Relaxed structures: Np3Tl

In Np3Tl, every Np atom was replaced by Y or La. Each began in the structure of Np3Tl, and the atoms and the lattice relaxed within its symmetry.

Np3Tl (Pm-3m), spin-polarized, unstable to distortion according to a learned potential, relaxed in PBEsol (our DFT code):
{"group": "Pm-3m", "cell": {"a": 4.522}, "sites": [["Np", "3c", 0, 0.5, 0.5], ["Tl", "1a", 0, 0, 0]]}

Np3Tl (Pm-3m), spin-polarized, unstable to distortion according to a learned potential, relaxed in LDA (VASP) (doubtful):
{"group": "Pm-3m", "cell": {"a": 4.346}, "sites": [["Np", "3c", 0, 0.5, 0.5], ["Tl", "1a", 0, 0, 0]]}

Np3Tl (Pm-3m), spin-polarized, unstable to distortion according to a learned potential, relaxed in r2SCAN (our DFT code):
{"group": "Pm-3m", "cell": {"a": 4.745}, "sites": [["Np", "3c", 0, 0.5, 0.5], ["Tl", "1a", 0, 0, 0]]}

Np3Tl (Pm-3m), spin-polarized, unstable to distortion according to a learned potential, relaxed in HSE06 (our DFT code):
{"group": "Pm-3m", "cell": {"a": 4.925}, "sites": [["Np", "3c", 0, 0.5, 0.5], ["Tl", "1a", 0, 0, 0]]}

Np3Tl (Pm-3m), spin-polarized, unstable to distortion according to a learned potential, relaxed in HISS (our DFT code):
{"group": "Pm-3m", "cell": {"a": 4.965}, "sites": [["Np", "3c", 0, 0.5, 0.5], ["Tl", "1a", 0, 0, 0]]}

Y3Tl (Pm-3m), relaxed in LDA (VASP):
{"group": "Pm-3m", "cell": {"a": 4.718}, "sites": [["Tl", "1a", 0, 0, 0], ["Y", "3c", 0, 0.5, 0.5]]}

Y3Tl (Pm-3m), relaxed in HSE06 (our DFT code):
{"group": "Pm-3m", "cell": {"a": 4.88}, "sites": [["Tl", "1a", 0, 0, 0], ["Y", "3c", 0, 0.5, 0.5]]}

Y3Tl (Pm-3m), relaxed in HISS (our DFT code):
{"group": "Pm-3m", "cell": {"a": 4.898}, "sites": [["Tl", "1a", 0, 0, 0], ["Y", "3c", 0, 0.5, 0.5]]}

La3Tl (Pm-3m), unstable to distortion according to a learned potential, relaxed in PBEsol (our DFT code):
{"group": "Pm-3m", "cell": {"a": 4.969}, "sites": [["La", "3c", 0, 0.5, 0.5], ["Tl", "1a", 0, 0, 0]]}

La3Tl (Pm-3m), unstable to distortion according to a learned potential, relaxed in LDA (VASP):
{"group": "Pm-3m", "cell": {"a": 4.91}, "sites": [["La", "3c", 0, 0.5, 0.5], ["Tl", "1a", 0, 0, 0]]}

La3Tl (Pm-3m), unstable to distortion according to a learned potential, relaxed in HSE06 (our DFT code):
{"group": "Pm-3m", "cell": {"a": 5.094}, "sites": [["La", "3c", 0, 0.5, 0.5], ["Tl", "1a", 0, 0, 0]]}

La3Tl (Pm-3m), unstable to distortion according to a learned potential, relaxed in HISS (our DFT code):
{"group": "Pm-3m", "cell": {"a": 5.116}, "sites": [["La", "3c", 0, 0.5, 0.5], ["Tl", "1a", 0, 0, 0]]}
